Relaxed structures: SnSb2Te4

In SnSb2Te4, one Sb atom in 8 was replaced by Y or Lu. All runs used one cell of 28 atoms, in which the atoms and the lattice relaxed.

Y substituting for Sb in SnSb2Te4 (R-3m), 1 in 8, relaxed in r2SCAN+rVV10:
{"group": "R3m", "cell": {"a": 8.68, "c": 42.309}, "sites": [["Sb", "3a", 0, 0, 0.9266], ["Sb", "9b", 0.167, 0.334, 0.2578], ["Sb", "9b", 0.1689, 0.3377, 0.4069], ["Sn", "3a", 0, 0, 0.5039], ["Sn", "9b", 0.1672, 0.3344, 0.8327], ["Te", "3a", 0, 0, 0.2107], ["Te", "3a", 0, 0, 0.3685], ["Te", "3a", 0, 0, 0.6296], ["Te", "3a", 0, 0, 0.7883], ["Te", "9b", 0.0015, 0.5007, 0.7886], ["Te", "9b", 0.167, 0.3339, 0.7029], ["Te", "9b", 0.1674, 0.3349, 0.9641], ["Te", "9b", 0.1681, 0.3362, 0.5447], ["Y", "3a", 0, 0, 0.0793]]}

Y substituting for Sb in SnSb2Te4 (R-3m), 1 in 8, relaxed in rVV10:
{"group": "R3m", "cell": {"a": 8.873, "c": 42.2}, "sites": [["Sb", "3a", 0, 0, 0.5715], ["Sb", "9b", 0.001, 0.5005, 0.5735], ["Sb", "9b", 0.0042, 0.5021, 0.4285], ["Sn", "3a", 0, 0, 0.9965], ["Sn", "9b", 0.001, 0.5005, 0.0006], ["Te", "3a", 0, 0, 0.1344], ["Te", "3a", 0, 0, 0.2883], ["Te", "3a", 0, 0, 0.7129], ["Te", "3a", 0, 0, 0.8677], ["Te", "9b", 0.0011, 0.5006, 0.8665], ["Te", "9b", 0.0022, 0.5011, 0.2878], ["Te", "9b", 0.0045, 0.5023, 0.1327], ["Te", "9b", 0.1678, 0.3356, 0.0461], ["Y", "3a", 0, 0, 0.4217]]}

Lu substituting for Sb in SnSb2Te4 (R-3m), 1 in 8, relaxed in r2SCAN+rVV10:
{"group": "R3m", "cell": {"a": 8.664, "c": 42.266}, "sites": [["Lu", "3a", 0, 0, 0.0795], ["Sb", "3a", 0, 0, 0.9266], ["Sb", "9b", 0.1669, 0.3338, 0.2579], ["Sb", "9b", 0.1684, 0.3368, 0.407], ["Sn", "3a", 0, 0, 0.5036], ["Sn", "9b", 0.1672, 0.3345, 0.8325], ["Te", "3a", 0, 0, 0.2108], ["Te", "3a", 0, 0, 0.3683], ["Te", "3a", 0, 0, 0.63], ["Te", "3a", 0, 0, 0.7882], ["Te", "9b", 0.0047, 0.5024, 0.788], ["Te", "9b", 0.1674, 0.3348, 0.9642], ["Te", "9b", 0.1678, 0.3357, 0.5445], ["Te", "9b", 0.1698, 0.3396, 0.7036]]}

Lu substituting for Sb in SnSb2Te4 (R-3m), 1 in 8, relaxed in rVV10:
{"group": "R3m", "cell": {"a": 8.86, "c": 42.151}, "sites": [["Lu", "3a", 0, 0, 0.0782], ["Sb", "3a", 0, 0, 0.9284], ["Sb", "9b", 0.1672, 0.3343, 0.26], ["Sb", "9b", 0.1684, 0.3368, 0.405], ["Sn", "3a", 0, 0, 0.5031], ["Sn", "9b", 0.1672, 0.3344, 0.8327], ["Te", "3a", 0, 0, 0.2118], ["Te", "3a", 0, 0, 0.3655], ["Te", "3a", 0, 0, 0.6327], ["Te", "3a", 0, 0, 0.7871], ["Te", "9b", 0.0056, 0.5028, 0.7866], ["Te", "9b", 0.1671, 0.3341, 0.9669], ["Te", "9b", 0.1674, 0.3348, 0.5453], ["Te", "9b", 0.1711, 0.3421, 0.7012]]}
